Computed properties of Mg3Pb4S7 (R-3m)

The starting structure is that of PbS (Fm-3m), with 3/7 of the Pb replaced by Mg in one ordered arrangement.

Method
Our DFT code relaxed the cell in r2SCAN, with our DFT code's soft PAW datasets, plane waves to 500 eV, Gaussian smearing of 0.1 eV. That geometry also served for the hybrid HSE06 (our DFT code) and r2SCAN+SOC (our DFT code). A copy was also relaxed with PBEsol (our DFT code).

Computing times, on virtual CPUs of a shared AMD EPYC server
Method | k-points | One run
r2SCAN (our DFT code) | 10×10×10 | 3.6 min on 2 CPUs
PBEsol (our DFT code) | 10×10×10 | 85 s on 2 CPUs
rMS-RPBEl (VASP) | 10×10×10 | not given
r2SCAN+SOC (our DFT code) | 10×10×10 | 3.2 min on 8 CPUs
HSE06 (our DFT code) | 5×5×5 | 1.9 min on 8 CPUs
One run is the wall time to compute the 14-atom cell from scratch, at fixed geometry with those k-points, plus any analysis of its bands, orbitals and charges, which differs between methods.

The formation energy's elemental references include the S8 molecule. The density of states is a broadened average over interpolated bands, and can be 20% or more from the value at the Fermi level itself.

Structure
data_Mg3Pb4S7
_symmetry_space_group_name_H-M 'R-3m'
_symmetry_Int_Tables_number 166
_cell_length_a 3.961
_cell_length_b 3.961
_cell_length_c 70.072
_cell_angle_alpha 90
_cell_angle_beta 90
_cell_angle_gamma 120
loop_
_atom_site_label
_atom_site_fract_x
_atom_site_fract_y
_atom_site_fract_z
Mg1 0 0 0.208
Mg2 0 0 0.5
S1 0 0 0.4389
S2 0 0 0.2809
S3 0 0 0
S4 0 0 0.146
Pb1 0 0 0.0786
Pb2 0 0 0.3595

Properties
Property | Method and value
Band gap (eV) | r2SCAN gives 0.27, HSE06 gives 0.44, PBEsol gives 0.00, r2SCAN+SOC gives 0.00
Formation energy (eV/atom) | r2SCAN gives −1.049, PBEsol gives −0.904
Volume per atom (Å³) | r2SCAN gives 22.67, PBEsol gives 22.08
Bulk modulus (GPa) | PBEsol gives 65
Density of states within 0.4 eV of E_F (states/eV per atom) | PBEsol gives 0.04, r2SCAN+SOC gives 0.04
Shear modulus (GPa) | PBEsol gives 34
Debye temperature from elasticity (K) | PBEsol gives 282

Stability
At 0 K, r2SCAN finds no imaginary vibration at the zone centre, though the machine-learned potential PET-MAD-S 1.6 finds a vibration that is very soft or unstable.